Relaxed structures: CaAs2

Films of CaAs2 with (001) faces were cut to different thicknesses. Each has the bulk's composition, and bare surfaces. The in-plane lattice was held at the bulk's, and all atoms relaxed.

CaAs2 (Pnma), relaxed in LDA (CP2K):
{"group": "Pnma", "cell": {"a": 6.719, "b": 3.735, "c": 10.259}, "sites": [["As", "4c", 0.1279, 0.25, 0.5836], ["As", "4c", 0.1637, 0.25, 0.1734], ["Ca", "4c", 0.1813, 0.25, 0.8782]]}

The (001) surface of CaAs2 (Pnma), 5.2 Å film, relaxed in r2SCAN (our DFT code):
6
Lattice="6.9559 0 0 0 3.7761 0 0 0 16.4321" pbc="T T F"
As 0.937 0.944 6.357
Ca 4.718 0.944 7.12
As 2.279 2.832 7.252
As 5.757 2.832 9.181
Ca 1.24 0.944 9.312
As 4.414 0.944 10.075

The (001) surface of CaAs2 (Pnma), 5.2 Å film, relaxed in PBEsol (our DFT code):
6
Lattice="6.7846 0 0 0 3.7685 0 0 0 16.4321" pbc="T T F"
As 0.909 0.942 6.512
Ca 4.576 0.942 6.994
As 2.254 2.826 7.435
As 5.646 2.826 8.997
Ca 1.184 0.942 9.438
As 4.301 0.942 9.92

The (001) surface of CaAs2 (Pnma), 5.2 Å film, relaxed in LDA (CP2K):
6
Lattice="6.7189 0 0 0 3.7354 0 0 0 16.4321" pbc="T T F"
As 0.871 0.934 6.573
Ca 4.545 0.934 6.967
As 2.248 2.802 7.468
As 5.608 2.802 8.964
Ca 1.185 0.934 9.466
As 4.23 0.934 9.859

The (001) surface of CaAs2 (Pnma), 10.4 Å film, relaxed in r2SCAN (our DFT code):
12
Lattice="6.9559 0 0 0 3.7761 0 0 0 21.6074" pbc="T T F"
As 0.791 0.944 6.471
Ca 4.635 0.944 7.025
As 2.222 2.832 7.187
As 5.862 2.832 8.966
Ca 1.334 0.944 9.484
As 4.474 0.944 9.947
As 2.482 2.832 11.661
Ca 5.622 2.832 12.123
As 1.094 0.944 12.642
As 4.734 0.944 14.42
Ca 2.321 2.832 14.583
As 6.165 2.832 15.136

The (001) surface of CaAs2 (Pnma), 10.4 Å film, relaxed in PBEsol (our DFT code):
12
Lattice="6.7846 0 0 0 3.7685 0 0 0 21.6074" pbc="T T F"
As 0.626 0.942 6.635
Ca 4.382 0.942 7.045
As 2.059 2.826 7.285
As 5.702 2.826 8.908
Ca 1.232 0.942 9.58
As 4.315 0.942 9.949
As 2.47 2.826 11.658
Ca 5.553 2.826 12.027
As 1.082 0.942 12.7
As 4.725 0.942 14.322
Ca 2.403 2.826 14.563
As 6.158 2.826 14.973

The (001) surface of CaAs2 (Pnma), 10.4 Å film, relaxed in LDA (CP2K):
12
Lattice="6.7189 0 0 0 3.7354 0 0 0 21.6074" pbc="T T F"
As 0.58 0.934 6.698
Ca 4.342 0.934 7.08
As 2.046 2.802 7.317
As 5.661 2.802 8.924
Ca 1.23 0.934 9.598
As 4.26 0.934 9.963
As 2.459 2.802 11.645
Ca 5.488 2.802 12.01
As 1.058 0.934 12.684
As 4.673 0.934 14.291
Ca 2.377 2.802 14.528
As 6.139 2.802 14.909

The (001) surface of CaAs2 (Pnma), 15.5 Å film, relaxed in r2SCAN (our DFT code):
18
Lattice="6.9559 0 0 0 3.7761 0 0 0 26.7827" pbc="T T F"
As 0.803 0.944 6.434
Ca 4.657 0.944 6.963
As 2.244 2.832 7.129
As 5.895 2.832 8.899
Ca 1.37 0.944 9.443
As 4.505 0.944 9.875
As 2.537 2.832 11.651
Ca 5.655 2.832 12.058
As 1.136 0.944 12.531
As 4.614 0.944 14.251
Ca 2.177 2.832 14.724
As 6.015 2.832 15.132
As 1.027 0.944 16.908
Ca 4.848 0.944 17.34
As 2.417 2.832 17.884
As 5.721 2.832 19.654
Ca 1.179 0.944 19.82
As 4.281 0.944 20.349

The (001) surface of CaAs2 (Pnma), 15.5 Å film, relaxed in PBEsol (our DFT code):
18
Lattice="6.7846 0 0 0 3.7685 0 0 0 26.7827" pbc="T T F"
As 0.658 0.942 6.654
Ca 4.438 0.942 7.047
As 2.114 2.826 7.27
As 5.77 2.826 8.905
Ca 1.31 0.942 9.572
As 4.379 0.942 9.946
As 2.59 2.826 11.676
Ca 5.64 2.826 12.045
As 1.193 0.942 12.606
As 4.586 0.942 14.177
Ca 2.248 2.826 14.737
As 5.982 2.826 15.107
As 0.987 0.942 16.836
Ca 4.702 0.942 17.21
As 2.378 2.826 17.878
As 5.506 2.826 19.512
Ca 1.046 0.942 19.736
As 4.05 0.942 20.129

The (001) surface of CaAs2 (Pnma), 15.5 Å film, relaxed in LDA (CP2K):
18
Lattice="6.7189 0 0 0 3.7354 0 0 0 26.7827" pbc="T T F"
As 0.614 0.934 6.737
Ca 4.388 0.934 7.112
As 2.092 2.802 7.316
As 5.738 2.802 8.943
Ca 1.312 0.934 9.612
As 4.343 0.934 9.989
As 2.573 2.802 11.684
Ca 5.584 2.802 12.063
As 1.175 0.934 12.617
As 4.535 0.934 14.165
Ca 2.225 2.802 14.72
As 5.933 2.802 15.098
As 0.984 0.934 16.794
Ca 4.672 0.934 17.17
As 2.378 2.802 17.84
As 5.451 2.802 19.467
Ca 1.029 0.934 19.671
As 3.974 0.934 20.045

The (001) surface of CaAs2 (Pnma), 20.7 Å film, relaxed in r2SCAN (our DFT code):
24
Lattice="6.9559 0 0 0 3.7761 0 0 0 31.958" pbc="T T F"
As 0.781 0.944 6.376
Ca 4.631 0.944 6.904
As 2.218 2.832 7.075
As 5.869 2.832 8.842
Ca 1.341 0.944 9.39
As 4.478 0.944 9.815
As 2.509 2.832 11.6
Ca 5.626 2.832 12.001
As 1.108 0.944 12.478
As 4.583 0.944 14.192
Ca 2.142 2.832 14.678
As 5.986 2.832 15.062
As 0.97 0.944 16.896
Ca 4.814 0.944 17.28
As 2.372 2.832 17.766
As 5.848 2.832 19.48
Ca 1.33 0.944 19.957
As 4.447 0.944 20.359
As 2.478 2.832 22.143
Ca 5.615 2.832 22.568
As 1.087 0.944 23.116
As 4.738 0.944 24.883
Ca 2.325 2.832 25.054
As 6.174 2.832 25.582

The (001) surface of CaAs2 (Pnma), 20.7 Å film, relaxed in PBEsol (our DFT code):
24
Lattice="6.7846 0 0 0 3.7685 0 0 0 31.958" pbc="T T F"
As 0.585 0.942 6.646
Ca 4.367 0.942 7.043
As 2.043 2.826 7.248
As 5.709 2.826 8.899
Ca 1.248 0.942 9.562
As 4.322 0.942 9.943
As 2.526 2.826 11.666
Ca 5.573 2.826 12.046
As 1.13 0.942 12.595
As 4.518 0.942 14.184
Ca 2.171 2.826 14.725
As 5.913 2.826 15.097
As 0.871 0.942 16.861
Ca 4.614 0.942 17.233
As 2.266 2.826 17.775
As 5.654 2.826 19.363
Ca 1.211 0.942 19.912
As 4.259 0.942 20.292
As 2.463 2.826 22.015
Ca 5.536 2.826 22.396
As 1.076 0.942 23.059
As 4.742 0.942 24.71
Ca 2.417 2.826 24.915
As 6.199 2.826 25.312

The (001) surface of CaAs2 (Pnma), 20.7 Å film, relaxed in LDA (CP2K):
24
Lattice="6.7189 0 0 0 3.7354 0 0 0 31.958" pbc="T T F"
As 0.561 0.934 6.762
Ca 4.337 0.934 7.137
As 2.041 2.802 7.333
As 5.688 2.802 8.968
Ca 1.264 0.934 9.633
As 4.292 0.934 10.012
As 2.523 2.802 11.707
Ca 5.526 2.802 12.09
As 1.12 0.934 12.634
As 4.465 0.934 14.193
Ca 2.145 2.802 14.738
As 5.86 2.802 15.115
As 0.859 0.934 16.843
Ca 4.573 0.934 17.22
As 2.254 2.802 17.765
As 5.599 2.802 19.324
Ca 1.193 0.934 19.868
As 4.196 0.934 20.251
As 2.427 2.802 21.946
Ca 5.455 2.802 22.325
As 1.031 0.934 22.99
As 4.678 0.934 24.625
Ca 2.382 2.802 24.821
As 6.158 2.802 25.196
